Relaxed structures: MgHgZn4S6

One point defect at a time was put into MgHgZn4S6: Hg-on-Zn antisite (site 1 of 4); Zn vacancy (site 3 of 4); Li interstitial. The perfect cell has 36 atoms. Its lattice was held, and the atoms relaxed.

MgHgZn4S6 (P3m1), relaxed in r2SCAN (VASP):
{"group": "P3m1", "cell": {"a": 3.892, "c": 19.28}, "sites": [["Hg", "1c", "2/3", "1/3", 0.1639], ["Mg", "1c", "2/3", "1/3", 0.8287], ["S", "1a", 0, 0, 0.3814], ["S", "1a", 0, 0, 0.8736], ["S", "1b", "1/3", "2/3", 0.2232], ["S", "1b", "1/3", "2/3", 0.5415], ["S", "1c", "2/3", "1/3", 0.033], ["S", "1c", "2/3", "1/3", 0.7018], ["Zn", "1a", 0, 0, 0.5026], ["Zn", "1a", 0, 0, 0.9948], ["Zn", "1b", "1/3", "2/3", 0.3433], ["Zn", "1b", "1/3", "2/3", 0.6623]]}

MgHgZn4S6 (P3m1), relaxed in PBEsol (VASP):
{"group": "P3m1", "cell": {"a": 3.873, "c": 19.169}, "sites": [["Hg", "1c", "2/3", "1/3", 0.8357], ["Mg", "1c", "2/3", "1/3", 0.1715], ["S", "1a", 0, 0, 0.1256], ["S", "1a", 0, 0, 0.6188], ["S", "1b", "1/3", "2/3", 0.4589], ["S", "1b", "1/3", "2/3", 0.7771], ["S", "1c", "2/3", "1/3", 0.2991], ["S", "1c", "2/3", "1/3", 0.9664], ["Zn", "1a", 0, 0, 0.0046], ["Zn", "1a", 0, 0, 0.4974], ["Zn", "1b", "1/3", "2/3", 0.338], ["Zn", "1b", "1/3", "2/3", 0.6567]]}

A neutral Hg-on-Zn antisite (site 1 of 4) in MgHgZn4S6 (P3m1), 36-atom cell, relaxed in r2SCAN (VASP):
{"group": "P31m", "cell": {"a": 6.74, "c": 19.28}, "sites": [["Hg", "1a", 0, 0, 0.3353], ["Hg", "3c", 0, 0.6674, 0.8363], ["Mg", "3c", 0, 0.6634, 0.1686], ["S", "1a", 0, 0, 0.4667], ["S", "1a", 0, 0, 0.7771], ["S", "2b", "1/3", "2/3", 0.4591], ["S", "2b", "1/3", "2/3", 0.778], ["S", "3c", 0, 0.3306, 0.1249], ["S", "3c", 0, 0.335, 0.6204], ["S", "3c", 0, 0.6408, 0.2944], ["S", "3c", 0, 0.6659, 0.9667], ["Zn", "1a", 0, 0, 0.6571], ["Zn", "2b", "1/3", "2/3", 0.3385], ["Zn", "2b", "1/3", "2/3", 0.6582], ["Zn", "3c", 0, 0.3318, 0.0044], ["Zn", "3c", 0, 0.337, 0.4996]]}

A neutral Hg-on-Zn antisite (site 1 of 4) in MgHgZn4S6 (P3m1), 36-atom cell, relaxed in PBEsol (VASP):
{"group": "P31m", "cell": {"a": 6.708, "c": 19.169}, "sites": [["Hg", "1a", 0, 0, 0.3349], ["Hg", "3c", 0, 0.6678, 0.8357], ["Mg", "3c", 0, 0.6635, 0.1688], ["S", "1a", 0, 0, 0.4666], ["S", "1a", 0, 0, 0.7771], ["S", "2b", "1/3", "2/3", 0.4602], ["S", "2b", "1/3", "2/3", 0.7783], ["S", "3c", 0, 0.3306, 0.1239], ["S", "3c", 0, 0.3349, 0.6209], ["S", "3c", 0, 0.6408, 0.2955], ["S", "3c", 0, 0.6662, 0.9659], ["Zn", "1a", 0, 0, 0.6568], ["Zn", "2b", "1/3", "2/3", 0.3397], ["Zn", "2b", "1/3", "2/3", 0.6585], ["Zn", "3c", 0, 0.3326, 0.0033], ["Zn", "3c", 0, 0.336, 0.4999]]}

A neutral Zn vacancy (site 3 of 4) in MgHgZn4S6 (P3m1), 36-atom cell, relaxed in r2SCAN (VASP):
{"group": "P31m", "cell": {"a": 6.74, "c": 19.28}, "sites": [["Hg", "3c", 0, 0.3313, 0.8355], ["Mg", "3c", 0, 0.3332, 0.1732], ["S", "1a", 0, 0, 0.1266], ["S", "1a", 0, 0, 0.6176], ["S", "2b", "1/3", "2/3", 0.1267], ["S", "2b", "1/3", "2/3", 0.6183], ["S", "3c", 0, 0.3325, 0.2995], ["S", "3c", 0, 0.3334, 0.9664], ["S", "3c", 0, 0.6616, 0.4605], ["S", "3c", 0, 0.6655, 0.7756], ["Zn", "1a", 0, 0, 0.0063], ["Zn", "2b", "1/3", "2/3", 0.0064], ["Zn", "2b", "1/3", "2/3", 0.4939], ["Zn", "3c", 0, 0.6669, 0.3416], ["Zn", "3c", 0, 0.6723, 0.6515]]}

A neutral Zn vacancy (site 3 of 4) in MgHgZn4S6 (P3m1), 36-atom cell, relaxed in PBEsol (VASP):
{"group": "P31m", "cell": {"a": 6.708, "c": 19.169}, "sites": [["Hg", "3c", 0, 0.332, 0.8346], ["Mg", "3c", 0, 0.3331, 0.1737], ["S", "1a", 0, 0, 0.1256], ["S", "1a", 0, 0, 0.6152], ["S", "2b", "1/3", "2/3", 0.1258], ["S", "2b", "1/3", "2/3", 0.6187], ["S", "3c", 0, 0.3325, 0.3009], ["S", "3c", 0, 0.3334, 0.9654], ["S", "3c", 0, 0.6653, 0.462], ["S", "3c", 0, 0.6661, 0.7753], ["Zn", "1a", 0, 0, 0.0052], ["Zn", "2b", "1/3", "2/3", 0.0053], ["Zn", "2b", "1/3", "2/3", 0.4942], ["Zn", "3c", 0, 0.6666, 0.3428], ["Zn", "3c", 0, 0.674, 0.6515]]}

A neutral Li interstitial in MgHgZn4S6 (P3m1), 36-atom cell, relaxed in r2SCAN (VASP):
{"group": "P31m", "cell": {"a": 6.74, "c": 19.28}, "sites": [["Hg", "3c", 0, 0.3898, 0.8397], ["Li", "1a", 0, 0, 0.8278], ["Mg", "3c", 0, 0.3325, 0.1737], ["S", "1a", 0, 0, 0.1293], ["S", "1a", 0, 0, 0.6132], ["S", "2b", "1/3", "2/3", 0.1309], ["S", "2b", "1/3", "2/3", 0.6161], ["S", "3c", 0, 0.3323, 0.2995], ["S", "3c", 0, 0.3339, 0.9714], ["S", "3c", 0, 0.6657, 0.4573], ["S", "3c", 0, 0.6958, 0.7719], ["Zn", "1a", 0, 0, 0.0088], ["Zn", "1a", 0, 0, 0.4932], ["Zn", "2b", "1/3", "2/3", 0.0107], ["Zn", "2b", "1/3", "2/3", 0.495], ["Zn", "3c", 0, 0.6649, 0.3373], ["Zn", "3c", 0, 0.6684, 0.6518]]}

A neutral Li interstitial in MgHgZn4S6 (P3m1), 36-atom cell, relaxed in PBEsol (VASP):
{"group": "P31m", "cell": {"a": 6.708, "c": 19.169}, "sites": [["Hg", "3c", 0, 0.393, 0.8364], ["Li", "1a", 0, 0, 0.8462], ["Mg", "3c", 0, 0.3343, 0.173], ["S", "1a", 0, 0, 0.1286], ["S", "1a", 0, 0, 0.6135], ["S", "2b", "1/3", "2/3", 0.1278], ["S", "2b", "1/3", "2/3", 0.6179], ["S", "3c", 0, 0.3322, 0.9681], ["S", "3c", 0, 0.3327, 0.2998], ["S", "3c", 0, 0.6652, 0.458], ["S", "3c", 0, 0.7052, 0.7733], ["Zn", "1a", 0, 0, 0.0088], ["Zn", "1a", 0, 0, 0.4932], ["Zn", "2b", "1/3", "2/3", 0.0071], ["Zn", "2b", "1/3", "2/3", 0.4963], ["Zn", "3c", 0, 0.6656, 0.3374], ["Zn", "3c", 0, 0.6696, 0.653]]}
